Relaxed structures: Cs2RbNbOF5

Biaxial strain was applied to Cs2RbNbOF5 in the (100) plane. Positive strain is tensile. Indices refer to the conventional cell of the ordered crystal (I4mm). On the cubic axes of the simpler crystal in which O and F aren't told apart, (100) is of the type {110}. The atoms and the rest of the lattice relaxed, so that the only stress is the imposed one.

Cs2RbNbOF5 (I4mm), relaxed in PBEsol (VASP):
{"group": "I4mm", "cell": {"a": 6.628, "c": 9.309}, "sites": [["Cs", "4b", 0, 0.5, 0.0025], ["F", "2a", 0, 0, 0.4707], ["F", "8c", 0.218, 0.218, 0.2706], ["Nb", "2a", 0, 0, 0.2429], ["O", "2a", 0, 0, 0.0512], ["Rb", "2a", 0, 0, 0.7567]]}

Cs2RbNbOF5 (I4mm), relaxed in LDA (SIESTA):
{"group": "I4mm", "cell": {"a": 6.472, "c": 9.105}, "sites": [["Cs", "4b", 0, 0.5, 0.0023], ["F", "2a", 0, 0, 0.472], ["F", "8c", 0.2206, 0.2206, 0.2724], ["Nb", "2a", 0, 0, 0.2425], ["O", "2a", 0, 0, 0.0458], ["Rb", "2a", 0, 0, 0.7542]]}

Cs2RbNbOF5 (I4mm), -1% biaxial strain in the (100) plane, relaxed in r2SCAN (VASP):
{"group": "Imm2", "cell": {"a": 6.605, "b": 6.737, "c": 9.257}, "sites": [["Cs", "2b", 0, 0.5, 0.4949], ["Cs", "2b", 0, 0.5, 0.9954], ["F", "2a", 0, 0, 0.5288], ["F", "8e", 0.2184, 0.217, 0.7303], ["Nb", "2a", 0, 0, 0.7576], ["O", "2a", 0, 0, 0.9498], ["Rb", "2a", 0, 0, 0.2435]]}

Cs2RbNbOF5 (I4mm), -1% biaxial strain in the (100) plane, relaxed in PBEsol (VASP):
{"group": "Imm2", "cell": {"a": 6.562, "b": 6.698, "c": 9.216}, "sites": [["Cs", "2b", 0, 0.5, 0.4958], ["Cs", "2b", 0, 0.5, 0.9968], ["F", "2a", 0, 0, 0.5282], ["F", "8e", 0.2178, 0.2183, 0.7298], ["Nb", "2a", 0, 0, 0.7572], ["O", "2a", 0, 0, 0.9506], ["Rb", "2a", 0, 0, 0.2433]]}

Cs2RbNbOF5 (I4mm), -1% biaxial strain in the (100) plane, relaxed in LDA (SIESTA):
{"group": "Imm2", "cell": {"a": 6.407, "b": 6.541, "c": 9.012}, "sites": [["Cs", "2b", 0, 0.5, 0.4962], ["Cs", "2b", 0, 0.5, 0.9962], ["F", "2a", 0, 0, 0.5271], ["F", "8e", 0.2203, 0.2211, 0.7281], ["Nb", "2a", 0, 0, 0.7576], ["O", "2a", 0, 0, 0.956], ["Rb", "2a", 0, 0, 0.2458]]}

Cs2RbNbOF5 (I4mm), +1% biaxial strain in the (100) plane, relaxed in r2SCAN (VASP):
{"group": "Imm2", "cell": {"a": 6.607, "b": 6.738, "c": 9.444}, "sites": [["Cs", "2b", 0, 0.5, 0.0025], ["Cs", "2b", 0, 0.5, 0.5034], ["F", "2a", 0, 0, 0.4691], ["F", "8e", 0.2185, 0.2167, 0.2703], ["Nb", "2a", 0, 0, 0.2426], ["O", "2a", 0, 0, 0.0538], ["Rb", "2a", 0, 0, 0.7564]]}

Cs2RbNbOF5 (I4mm), +1% biaxial strain in the (100) plane, relaxed in PBEsol (VASP):
{"group": "Imm2", "cell": {"a": 6.561, "b": 6.695, "c": 9.402}, "sites": [["Cs", "2b", 0, 0.5, 0.0002], ["Cs", "2b", 0, 0.5, 0.5016], ["F", "2a", 0, 0, 0.4697], ["F", "8e", 0.2178, 0.2181, 0.2711], ["Nb", "2a", 0, 0, 0.2431], ["O", "2a", 0, 0, 0.0531], ["Rb", "2a", 0, 0, 0.7567]]}

Cs2RbNbOF5 (I4mm), +1% biaxial strain in the (100) plane, relaxed in LDA (SIESTA):
{"group": "Imm2", "cell": {"a": 6.403, "b": 6.536, "c": 9.194}, "sites": [["Cs", "2b", 0, 0.5, 0.0005], ["Cs", "2b", 0, 0.5, 0.5006], ["F", "2a", 0, 0, 0.4712], ["F", "8e", 0.22, 0.2212, 0.2731], ["Nb", "2a", 0, 0, 0.2427], ["O", "2a", 0, 0, 0.0476], ["Rb", "2a", 0, 0, 0.7538]]}

Cs2RbNbOF5 (I4mm), +2% biaxial strain in the (100) plane, relaxed in r2SCAN (VASP):
{"group": "Imm2", "cell": {"a": 6.543, "b": 6.805, "c": 9.538}, "sites": [["Cs", "2b", 0, 0.5, 0.0005], ["Cs", "2b", 0, 0.5, 0.5028], ["F", "2a", 0, 0, 0.4681], ["F", "8e", 0.2194, 0.2157, 0.2707], ["Nb", "2a", 0, 0, 0.2429], ["O", "2a", 0, 0, 0.0558], ["Rb", "2a", 0, 0, 0.7563]]}

Cs2RbNbOF5 (I4mm), +2% biaxial strain in the (100) plane, relaxed in PBEsol (VASP):
{"group": "Imm2", "cell": {"a": 6.493, "b": 6.761, "c": 9.495}, "sites": [["Cs", "2b", 0, 0.5, 0.5008], ["Cs", "2b", 0, 0.5, 0.9976], ["F", "2a", 0, 0, 0.4688], ["F", "8e", 0.2177, 0.218, 0.2717], ["Nb", "2a", 0, 0, 0.2434], ["O", "2a", 0, 0, 0.0552], ["Rb", "2a", 0, 0, 0.7564]]}

Cs2RbNbOF5 (I4mm), +2% biaxial strain in the (100) plane, relaxed in LDA (SIESTA):
{"group": "Imm2", "cell": {"a": 6.337, "b": 6.601, "c": 9.285}, "sites": [["Cs", "2b", 0, 0.5, 0.499], ["Cs", "2b", 0, 0.5, 0.9985], ["F", "2a", 0, 0, 0.4702], ["F", "8e", 0.2197, 0.2211, 0.2738], ["Nb", "2a", 0, 0, 0.2429], ["O", "2a", 0, 0, 0.0496], ["Rb", "2a", 0, 0, 0.7534]]}

Cs2RbNbOF5 (I4mm), +2% biaxial strain in the (100) plane, other dimensions held, relaxed in r2SCAN (VASP):
{"group": "Imm2", "cell": {"a": 6.672, "b": 6.805, "c": 9.538}, "sites": [["Cs", "2b", 0, 0.5, 0.5018], ["Cs", "2b", 0, 0.5, 0.9999], ["F", "2a", 0, 0, 0.4683], ["F", "8e", 0.2173, 0.2152, 0.2706], ["Nb", "2a", 0, 0, 0.2433], ["O", "2a", 0, 0, 0.0562], ["Rb", "2a", 0, 0, 0.7569]]}

Cs2RbNbOF5 (I4mm), +2% biaxial strain in the (100) plane, other dimensions held, relaxed in PBEsol (VASP):
{"group": "Imm2", "cell": {"a": 6.628, "b": 6.761, "c": 9.495}, "sites": [["Cs", "2b", 0, 0.5, 0.4994], ["Cs", "2b", 0, 0.5, 0.9968], ["F", "2a", 0, 0, 0.4691], ["F", "8e", 0.2168, 0.2163, 0.2717], ["Nb", "2a", 0, 0, 0.244], ["O", "2a", 0, 0, 0.0557], ["Rb", "2a", 0, 0, 0.7572]]}

Cs2RbNbOF5 (I4mm), +2% biaxial strain in the (100) plane, other dimensions held, relaxed in LDA (SIESTA):
{"group": "Imm2", "cell": {"a": 6.472, "b": 6.601, "c": 9.285}, "sites": [["Cs", "2b", 0, 0.5, 0.4979], ["Cs", "2b", 0, 0.5, 0.9969], ["F", "2a", 0, 0, 0.4707], ["F", "8e", 0.2192, 0.2194, 0.2736], ["Nb", "2a", 0, 0, 0.2437], ["O", "2a", 0, 0, 0.0504], ["Rb", "2a", 0, 0, 0.7549]]}
